Relaxed structures: SmVO4

Films of SmVO4 were cut with (001) or (101) faces. Each has the bulk's composition, and bare surfaces. The in-plane lattice was held at the bulk's, and all atoms relaxed.

SmVO4 (I41/a), spin-polarized, relaxed in PBEsol:
{"group": "I4_1/a", "origin": 2, "cell": {"a": 5.08, "c": 11.339}, "sites": [["O", "16f", 0.1409, 0.0002, 0.206], ["Sm", "4b", 0, 0.25, 0.625], ["V", "4a", 0, 0.25, 0.125]]}

SmVO4 (I41/a), spin-polarized, relaxed in r2SCAN:
{"group": "I4_1/a", "origin": 2, "cell": {"a": 5.105, "c": 11.439}, "sites": [["O", "16f", 0.1391, 0.001, 0.2052], ["Sm", "4b", 0, 0.25, 0.625], ["V", "4a", 0, 0.25, 0.125]]}

The (001) surface of SmVO4 (I41/a), 11.3 Å film, spin-polarized, relaxed in PBEsol:
24
Lattice="5.0797 0 0 0 5.0797 0 0 0 23.3424" pbc="T T F"
O 1.148 0.816 6.544
O 3.931 4.264 6.544
V 0 0 7.463
Sm 2.54 2.54 7.508
O 4.257 1.294 8.352
O 0.822 3.785 8.352
O 1.773 1.276 9.336
O 3.307 3.804 9.336
V 2.54 0 10.23
Sm 0 2.54 10.239
O 3.789 0.71 11.163
O 1.291 4.37 11.163
O 1.291 1.83 12.18
O 3.789 3.25 12.18
Sm 0 0 13.103
V 2.54 2.54 13.113
O 3.307 1.264 14.006
O 1.773 3.815 14.006
O 0.822 1.245 14.991
O 4.257 3.834 14.991
Sm 2.54 0 15.835
V 0 2.54 15.88
O 3.931 1.724 16.799
O 1.148 3.356 16.799

The (101) surface of SmVO4 (I41/a), 9.3 Å film, spin-polarized, relaxed in PBEsol:
24
Lattice="6.7116 0 0 -1.9223 4.7019 0 0 0 21.1126" pbc="T T F"
O 5.596 1.253 6.484
O 0.564 3.426 6.714
Sm 2.733 3.894 7.013
O 2.551 1.542 7.189
V -0.594 2.493 7.512
O 4.769 3.549 7.888
O 4.401 0.581 8.83
V 2.824 1.24 8.814
O 0.078 1.934 9.031
O 2.763 2.796 9.541
O 1.886 0.069 9.712
Sm 4.377 4.56 10.083
Sm 0.869 3.072 11.03
O 5.282 2.862 11.4
O 4.405 0.134 11.572
O 0.378 0.996 12.081
V 4.344 1.691 12.299
O 2.767 2.349 12.283
O 0.476 4.083 13.225
V 1.051 0.437 13.601
O 4.617 1.388 13.923
Sm 2.512 3.738 14.1
O 4.682 4.206 14.398
O 1.572 1.678 14.629
